Relaxed structures: AuAgBiSe3

One point defect at a time was put into AuAgBiSe3: Ag vacancy; Au-on-Bi antisite. The perfect cell has 24 atoms. Its lattice was held, and the atoms relaxed.

AuAgBiSe3 (P21/m), relaxed in r2SCAN:
{"group": "P2_1/m", "cell": {"a": 8.208, "b": 4.13, "c": 9.189, "beta": 102.79}, "sites": [["Ag", "2e", 0.1623, 0.25, 0.1633], ["Au", "2e", 0.391, 0.75, 0.4865], ["Bi", "2e", 0.3246, 0.75, 0.8303], ["Se", "2e", 0.0903, 0.25, 0.8687], ["Se", "2e", 0.2158, 0.25, 0.455], ["Se", "2e", 0.4046, 0.75, 0.1363]]}

A neutral Ag vacancy in AuAgBiSe3 (P21/m), 24-atom cell, relaxed in r2SCAN (doubtful: the cells may differ in a second way, such as a distortion that only some of them made, so their differences needn't come from the stated change):
23
Lattice="0 -8.2591 0 8.2075 -4.1296 -0.0761 -1.9512 4.1296 8.9793" pbc="T T T"
Se 7.629 -11.454 1.058
Se 7.629 -7.129 1.058
Se 3.322 -7.323 1.345
Se 3.322 -3.001 1.345
Bi 5.555 -9.292 1.584
Bi 5.748 -5.162 1.571
Ag 1.398 -1.032 1.618
Au 1.602 -7.237 4.487
Au 3.376 -5.162 4.517
Au 1.602 -3.087 4.487
Au 3.388 -1.032 4.505
Se 0.061 -5.162 4.573
Se 4.789 -7.223 4.655
Se 4.789 -3.101 4.655
Se 0.016 -1.032 4.656
Se -0.688 -5.162 6.849
Se -0.662 -1.032 6.96
Ag 5.609 -7.241 7.299
Ag 5.609 -3.083 7.299
Bi 1.515 -3.118 7.632
Bi 1.515 1.053 7.632
Se 3.555 -5.162 7.807
Se 3.459 -1.032 7.815

A neutral Ag vacancy in AuAgBiSe3 (P21/m), 24-atom cell, relaxed in PBEsol (doubtful: the cells may differ in a second way, such as a distortion that only some of them made, so their differences needn't come from the stated change):
23
Lattice="0 -8.1924 0 7.9521 -4.0962 0.1965 -1.5944 4.0962 8.747" pbc="T T T"
Se 7.353 -11.368 1.243
Se 7.353 -7.065 1.243
Se 3.113 -7.268 1.549
Se 3.113 -2.972 1.549
Ag 1.242 -1.024 1.456
Bi 5.332 -9.216 1.813
Bi 5.408 -5.12 1.761
Au 1.833 -7.172 4.444
Au 1.833 -3.068 4.444
Se 0.306 -5.12 4.454
Se 0.285 -1.024 4.506
Au 3.58 -5.12 4.59
Au 3.59 -1.024 4.604
Se 5.015 -7.164 4.721
Se 5.015 -3.077 4.721
Se -0.506 -5.12 6.722
Se -0.476 -1.024 6.803
Ag 5.664 -7.164 7.343
Ag 5.664 -3.076 7.343
Bi 1.663 -3.093 7.549
Bi 1.663 1.045 7.549
Se 3.604 -1.024 7.728
Se 3.692 -5.12 7.755

A neutral Au-on-Bi antisite in AuAgBiSe3 (P21/m), 24-atom cell, relaxed in r2SCAN:
24
Lattice="0 -8.2591 0 8.2075 -4.1296 -0.0761 -1.9512 4.1296 8.9793" pbc="T T T"
Se 3.294 -6.961 1.206
Se 6.922 -6.999 1.165
Se 3.294 -3.363 1.206
Se 6.922 -3.324 1.165
Au 5.135 -5.162 1.29
Bi 5.142 -9.292 1.532
Ag 0.894 -5.162 1.531
Ag 0.974 -1.032 1.513
Se 0.972 -1.032 4.048
Se 0.913 -5.162 4.106
Au 2.341 -7.201 4.284
Au 2.341 -3.123 4.284
Au 4.104 -5.162 4.536
Au 4.074 -1.032 4.537
Se 5.47 -7.209 4.864
Se 5.47 -3.114 4.864
Se 3.227 -1.032 7.209
Ag 5.204 -7.283 7.497
Bi 1.054 -3.063 7.451
Ag 5.204 -3.041 7.497
Bi 1.054 0.998 7.451
Se 3.084 -5.162 7.713
Se -1.135 -1.032 7.941
Se -0.882 3.097 7.945

A neutral Au-on-Bi antisite in AuAgBiSe3 (P21/m), 24-atom cell, relaxed in PBEsol:
24
Lattice="0 -8.1924 0 7.9521 -4.0962 0.1965 -1.5944 4.0962 8.747" pbc="T T T"
Se 3.105 -6.921 1.332
Se 3.105 -3.319 1.332
Se 6.753 -6.958 1.411
Se 6.753 -3.283 1.411
Ag 0.826 -5.12 1.527
Au 4.946 -5.12 1.51
Ag 0.969 -1.024 1.513
Bi 4.938 -9.216 1.712
Se 0.999 -1.024 4.038
Se 0.934 -5.12 4.081
Au 2.377 -7.143 4.294
Au 2.377 -3.098 4.294
Au 4.134 -5.12 4.537
Au 4.1 -1.024 4.599
Se 5.518 -7.147 4.896
Se 5.518 -3.094 4.896
Se 3.497 -1.024 7.242
Bi 1.368 -3.042 7.291
Bi 1.368 0.994 7.291
Ag 5.375 -7.195 7.528
Ag 5.375 -3.045 7.528
Se 3.386 -5.12 7.607
Se -0.806 -1.024 7.726
Se -0.624 3.072 7.728
